Relaxed structures: NbTi2Si2C5

In NbTi2Si2C5, one C atom in 15 (next to 3 Si and 1 Ti) was replaced by B, N or Ge. All runs used one cell of 30 atoms, in which the atoms and the lattice relaxed.

NbTi2Si2C5 (P3m1), relaxed in r2SCAN+rVV10:
{"group": "P3m1", "cell": {"a": 3.234, "c": 13.441}, "sites": [["C", "1a", 0, 0, 0.5521], ["C", "1a", 0, 0, 0.9392], ["C", "1b", "1/3", "2/3", 0.157], ["C", "1b", "1/3", "2/3", 0.7616], ["C", "1c", "2/3", "1/3", 0.3417], ["Nb", "1b", "1/3", "2/3", 0.9999], ["Si", "1a", 0, 0, 0.796], ["Si", "1c", "2/3", "1/3", 0.2027], ["Ti", "1a", 0, 0, 0.3987], ["Ti", "1b", "1/3", "2/3", 0.6011]]}

NbTi2Si2C5 (P3m1), relaxed in HISS:
{"group": "P3m1", "cell": {"a": 3.224, "c": 13.324}, "sites": [["C", "1a", 0, 0, 0.5528], ["C", "1a", 0, 0, 0.9405], ["C", "1b", "1/3", "2/3", 0.1567], ["C", "1b", "1/3", "2/3", 0.7617], ["C", "1c", "2/3", "1/3", 0.3423], ["Nb", "1b", "1/3", "2/3", 0.9988], ["Si", "1a", 0, 0, 0.7964], ["Si", "1c", "2/3", "1/3", 0.2021], ["Ti", "1a", 0, 0, 0.3979], ["Ti", "1b", "1/3", "2/3", 0.6008]]}

B substituting for C (next to 3 Si and 1 Ti) in NbTi2Si2C5 (P3m1), 1 in 15, relaxed in r2SCAN:
{"group": "P31m", "cell": {"a": 5.671, "c": 13.345}, "sites": [["B", "1a", 0, 0, 0.2335], ["C", "1a", 0, 0, 0.8457], ["C", "2b", "1/3", "2/3", 0.2376], ["C", "2b", "1/3", "2/3", 0.8429], ["C", "3c", 0, 0.3358, 0.4477], ["C", "3c", 0, 0.3386, 0.0578], ["C", "3c", 0, 0.667, 0.6579], ["Nb", "1a", 0, 0, 0.0072], ["Nb", "2b", "1/3", "2/3", 0.0006], ["Si", "3c", 0, 0.3442, 0.2052], ["Si", "3c", 0, 0.6686, 0.7982], ["Ti", "1a", 0, 0, 0.4], ["Ti", "2b", "1/3", "2/3", 0.3982], ["Ti", "3c", 0, 0.3339, 0.6016]]}

B substituting for C (next to 3 Si and 1 Ti) in NbTi2Si2C5 (P3m1), 1 in 15, relaxed in PBEsol:
{"group": "P31m", "cell": {"a": 5.643, "c": 13.273}, "sites": [["B", "1a", 0, 0, 0.232], ["C", "1a", 0, 0, 0.8454], ["C", "2b", "1/3", "2/3", 0.2383], ["C", "2b", "1/3", "2/3", 0.8432], ["C", "3c", 0, 0.3346, 0.4467], ["C", "3c", 0, 0.3375, 0.0587], ["C", "3c", 0, 0.6668, 0.6571], ["Nb", "1a", 0, 0, 0.006], ["Nb", "2b", "1/3", "2/3", 0.001], ["Si", "3c", 0, 0.3451, 0.207], ["Si", "3c", 0, 0.6682, 0.7984], ["Ti", "1a", 0, 0, 0.3989], ["Ti", "2b", "1/3", "2/3", 0.3987], ["Ti", "3c", 0, 0.3336, 0.6005]]}

B substituting for C (next to 3 Si and 1 Ti) in NbTi2Si2C5 (P3m1), 1 in 15, relaxed in r2SCAN+rVV10:
{"group": "P31m", "cell": {"a": 5.662, "c": 13.318}, "sites": [["B", "1a", 0, 0, 0.2334], ["C", "1a", 0, 0, 0.8457], ["C", "2b", "1/3", "2/3", 0.2376], ["C", "2b", "1/3", "2/3", 0.8429], ["C", "3c", 0, 0.333, 0.6578], ["C", "3c", 0, 0.6614, 0.0579], ["C", "3c", 0, 0.6643, 0.4475], ["Nb", "1a", 0, 0, 0.0072], ["Nb", "2b", "1/3", "2/3", 0.0007], ["Si", "3c", 0, 0.3315, 0.7982], ["Si", "3c", 0, 0.6558, 0.2054], ["Ti", "1a", 0, 0, 0.3998], ["Ti", "2b", "1/3", "2/3", 0.3982], ["Ti", "3c", 0, 0.6661, 0.6015]]}

B substituting for C (next to 3 Si and 1 Ti) in NbTi2Si2C5 (P3m1), 1 in 15, relaxed in HISS:
{"group": "P31m", "cell": {"a": 5.646, "c": 13.194}, "sites": [["B", "1a", 0, 0, 0.2325], ["C", "1a", 0, 0, 0.8474], ["C", "2b", "1/3", "2/3", 0.2379], ["C", "2b", "1/3", "2/3", 0.8428], ["C", "3c", 0, 0.3355, 0.447], ["C", "3c", 0, 0.342, 0.0564], ["C", "3c", 0, 0.6676, 0.6573], ["Nb", "1a", 0, 0, 0.0124], ["Nb", "2b", "1/3", "2/3", 0.0005], ["Si", "3c", 0, 0.3449, 0.2047], ["Si", "3c", 0, 0.6699, 0.7988], ["Ti", "1a", 0, 0, 0.3996], ["Ti", "2b", "1/3", "2/3", 0.3984], ["Ti", "3c", 0, 0.3343, 0.602]]}

B substituting for C (next to 3 Si and 1 Ti) in NbTi2Si2C5 (P3m1), 1 in 15, relaxed in HSE06:
{"group": "P31m", "cell": {"a": 5.661, "c": 13.253}, "sites": [["B", "1a", 0, 0, 0.2328], ["C", "1a", 0, 0, 0.8468], ["C", "2b", "1/3", "2/3", 0.2378], ["C", "2b", "1/3", "2/3", 0.8432], ["C", "3c", 0, 0.3355, 0.447], ["C", "3c", 0, 0.34, 0.0566], ["C", "3c", 0, 0.6673, 0.6572], ["Nb", "1a", 0, 0, 0.0097], ["Nb", "2b", "1/3", "2/3", 0.0009], ["Si", "3c", 0, 0.3444, 0.2054], ["Si", "3c", 0, 0.6692, 0.7987], ["Ti", "1a", 0, 0, 0.4], ["Ti", "2b", "1/3", "2/3", 0.3985], ["Ti", "3c", 0, 0.3342, 0.6017]]}

N substituting for C (next to 3 Si and 1 Ti) in NbTi2Si2C5 (P3m1), 1 in 15, relaxed in r2SCAN:
{"group": "P31m", "cell": {"a": 5.569, "c": 13.572}, "sites": [["C", "1a", 0, 0, 0.8399], ["C", "2b", "1/3", "2/3", 0.2395], ["C", "2b", "1/3", "2/3", 0.8431], ["C", "3c", 0, 0.3267, 0.0631], ["C", "3c", 0, 0.3304, 0.4484], ["C", "3c", 0, 0.6665, 0.659], ["N", "1a", 0, 0, 0.2392], ["Nb", "1a", 0, 0, 0.9935], ["Nb", "2b", "1/3", "2/3", 0.0007], ["Si", "3c", 0, 0.3331, 0.2013], ["Si", "3c", 0, 0.6646, 0.797], ["Ti", "1a", 0, 0, 0.3984], ["Ti", "2b", "1/3", "2/3", 0.4008], ["Ti", "3c", 0, 0.3334, 0.6013]]}

N substituting for C (next to 3 Si and 1 Ti) in NbTi2Si2C5 (P3m1), 1 in 15, relaxed in PBEsol:
{"group": "P31m", "cell": {"a": 5.54, "c": 13.521}, "sites": [["C", "1a", 0, 0, 0.8399], ["C", "2b", "1/3", "2/3", 0.2402], ["C", "2b", "1/3", "2/3", 0.8433], ["C", "3c", 0, 0.3269, 0.0634], ["C", "3c", 0, 0.3306, 0.4482], ["C", "3c", 0, 0.6664, 0.6584], ["N", "1a", 0, 0, 0.2401], ["Nb", "1a", 0, 0, 0.9935], ["Nb", "2b", "1/3", "2/3", 0], ["Si", "3c", 0, 0.3328, 0.2027], ["Si", "3c", 0, 0.6648, 0.797], ["Ti", "1a", 0, 0, 0.3983], ["Ti", "2b", "1/3", "2/3", 0.4007], ["Ti", "3c", 0, 0.3333, 0.6002]]}

N substituting for C (next to 3 Si and 1 Ti) in NbTi2Si2C5 (P3m1), 1 in 15, relaxed in r2SCAN+rVV10:
{"group": "P31m", "cell": {"a": 5.561, "c": 13.549}, "sites": [["C", "1a", 0, 0, 0.1603], ["C", "2b", "1/3", "2/3", 0.1569], ["C", "2b", "1/3", "2/3", 0.7604], ["C", "3c", 0, 0.3335, 0.3411], ["C", "3c", 0, 0.6695, 0.5516], ["C", "3c", 0, 0.6735, 0.9367], ["N", "1a", 0, 0, 0.7606], ["Nb", "1a", 0, 0, 0.0067], ["Nb", "2b", "1/3", "2/3", 0.9992], ["Si", "3c", 0, 0.3355, 0.203], ["Si", "3c", 0, 0.6671, 0.7984], ["Ti", "1a", 0, 0, 0.6017], ["Ti", "2b", "1/3", "2/3", 0.5993], ["Ti", "3c", 0, 0.6666, 0.3989]]}

N substituting for C (next to 3 Si and 1 Ti) in NbTi2Si2C5 (P3m1), 1 in 15, relaxed in HISS:
{"group": "P31m", "cell": {"a": 5.54, "c": 13.449}, "sites": [["C", "1a", 0, 0, 0.1603], ["C", "2b", "1/3", "2/3", 0.1562], ["C", "2b", "1/3", "2/3", 0.7613], ["C", "3c", 0, 0.3243, 0.9376], ["C", "3c", 0, 0.3305, 0.5523], ["C", "3c", 0, 0.667, 0.3413], ["N", "1a", 0, 0, 0.7605], ["Nb", "1a", 0, 0, 0.008], ["Nb", "2b", "1/3", "2/3", 0.9968], ["Si", "3c", 0, 0.3316, 0.7989], ["Si", "3c", 0, 0.663, 0.2025], ["Ti", "1a", 0, 0, 0.6011], ["Ti", "2b", "1/3", "2/3", 0.5993], ["Ti", "3c", 0, 0.3342, 0.3983]]}

N substituting for C (next to 3 Si and 1 Ti) in NbTi2Si2C5 (P3m1), 1 in 15, relaxed in HSE06:
{"group": "P31m", "cell": {"a": 5.556, "c": 13.502}, "sites": [["C", "1a", 0, 0, 0.8399], ["C", "2b", "1/3", "2/3", 0.2391], ["C", "2b", "1/3", "2/3", 0.8439], ["C", "3c", 0, 0.3249, 0.0625], ["C", "3c", 0, 0.3305, 0.4478], ["C", "3c", 0, 0.667, 0.6585], ["N", "1a", 0, 0, 0.2398], ["Nb", "1a", 0, 0, 0.9921], ["Nb", "2b", "1/3", "2/3", 0.0023], ["Si", "3c", 0, 0.332, 0.2014], ["Si", "3c", 0, 0.6634, 0.7974], ["Ti", "1a", 0, 0, 0.3987], ["Ti", "2b", "1/3", "2/3", 0.4008], ["Ti", "3c", 0, 0.3341, 0.6014]]}

Ge substituting for C (next to 3 Si and 1 Ti) in NbTi2Si2C5 (P3m1), 1 in 15, relaxed in r2SCAN:
{"group": "P31m", "cell": {"a": 5.714, "c": 13.636}, "sites": [["C", "1a", 0, 0, 0.8441], ["C", "2b", "1/3", "2/3", 0.236], ["C", "2b", "1/3", "2/3", 0.8397], ["C", "3c", 0, 0.3425, 0.0534], ["C", "3c", 0, 0.3464, 0.454], ["C", "3c", 0, 0.6688, 0.6594], ["Ge", "1a", 0, 0, 0.2459], ["Nb", "1a", 0, 0, 0.0031], ["Nb", "2b", "1/3", "2/3", 0.9927], ["Si", "3c", 0, 0.381, 0.1937], ["Si", "3c", 0, 0.6702, 0.7966], ["Ti", "1a", 0, 0, 0.4292], ["Ti", "2b", "1/3", "2/3", 0.4008], ["Ti", "3c", 0, 0.3363, 0.6059]]}

Ge substituting for C (next to 3 Si and 1 Ti) in NbTi2Si2C5 (P3m1), 1 in 15, relaxed in PBEsol:
{"group": "P31m", "cell": {"a": 5.684, "c": 13.577}, "sites": [["C", "1a", 0, 0, 0.8442], ["C", "2b", "1/3", "2/3", 0.2375], ["C", "2b", "1/3", "2/3", 0.8395], ["C", "3c", 0, 0.3418, 0.0537], ["C", "3c", 0, 0.3464, 0.4538], ["C", "3c", 0, 0.6694, 0.6586], ["Ge", "1a", 0, 0, 0.2463], ["Nb", "1a", 0, 0, 0.0021], ["Nb", "2b", "1/3", "2/3", 0.9925], ["Si", "3c", 0, 0.3829, 0.1943], ["Si", "3c", 0, 0.6701, 0.7967], ["Ti", "1a", 0, 0, 0.4302], ["Ti", "2b", "1/3", "2/3", 0.4008], ["Ti", "3c", 0, 0.3369, 0.605]]}

Ge substituting for C (next to 3 Si and 1 Ti) in NbTi2Si2C5 (P3m1), 1 in 15, relaxed in r2SCAN+rVV10:
{"group": "P31m", "cell": {"a": 5.705, "c": 13.61}, "sites": [["C", "1a", 0, 0, 0.1557], ["C", "2b", "1/3", "2/3", 0.1604], ["C", "2b", "1/3", "2/3", 0.7637], ["C", "3c", 0, 0.3426, 0.9464], ["C", "3c", 0, 0.3464, 0.5461], ["C", "3c", 0, 0.6689, 0.3407], ["Ge", "1a", 0, 0, 0.7542], ["Nb", "1a", 0, 0, 0.9967], ["Nb", "2b", "1/3", "2/3", 0.0073], ["Si", "3c", 0, 0.3812, 0.8061], ["Si", "3c", 0, 0.6703, 0.2034], ["Ti", "1a", 0, 0, 0.5708], ["Ti", "2b", "1/3", "2/3", 0.5994], ["Ti", "3c", 0, 0.3363, 0.3943]]}

Ge substituting for C (next to 3 Si and 1 Ti) in NbTi2Si2C5 (P3m1), 1 in 15, relaxed in HISS:
{"group": "P31m", "cell": {"a": 5.679, "c": 13.527}, "sites": [["C", "1a", 0, 0, 0.1556], ["C", "2b", "1/3", "2/3", 0.1602], ["C", "2b", "1/3", "2/3", 0.7634], ["C", "3c", 0, 0.3444, 0.9472], ["C", "3c", 0, 0.3465, 0.5466], ["C", "3c", 0, 0.668, 0.3408], ["Ge", "1a", 0, 0, 0.7553], ["Nb", "1a", 0, 0, 0.9942], ["Nb", "2b", "1/3", "2/3", 0.0075], ["Si", "3c", 0, 0.3825, 0.8065], ["Si", "3c", 0, 0.6711, 0.203], ["Ti", "1a", 0, 0, 0.571], ["Ti", "2b", "1/3", "2/3", 0.599], ["Ti", "3c", 0, 0.3356, 0.3938]]}

Ge substituting for C (next to 3 Si and 1 Ti) in NbTi2Si2C5 (P3m1), 1 in 15, relaxed in HSE06:
{"group": "P31m", "cell": {"a": 5.696, "c": 13.579}, "sites": [["C", "1a", 0, 0, 0.1555], ["C", "2b", "1/3", "2/3", 0.1602], ["C", "2b", "1/3", "2/3", 0.7631], ["C", "3c", 0, 0.3315, 0.3411], ["C", "3c", 0, 0.6538, 0.5464], ["C", "3c", 0, 0.6565, 0.9472], ["Ge", "1a", 0, 0, 0.7548], ["Nb", "1a", 0, 0, 0.9955], ["Nb", "2b", "1/3", "2/3", 0.0076], ["Si", "3c", 0, 0.3291, 0.2031], ["Si", "3c", 0, 0.6173, 0.8063], ["Ti", "1a", 0, 0, 0.5706], ["Ti", "2b", "1/3", "2/3", 0.599], ["Ti", "3c", 0, 0.664, 0.394]]}
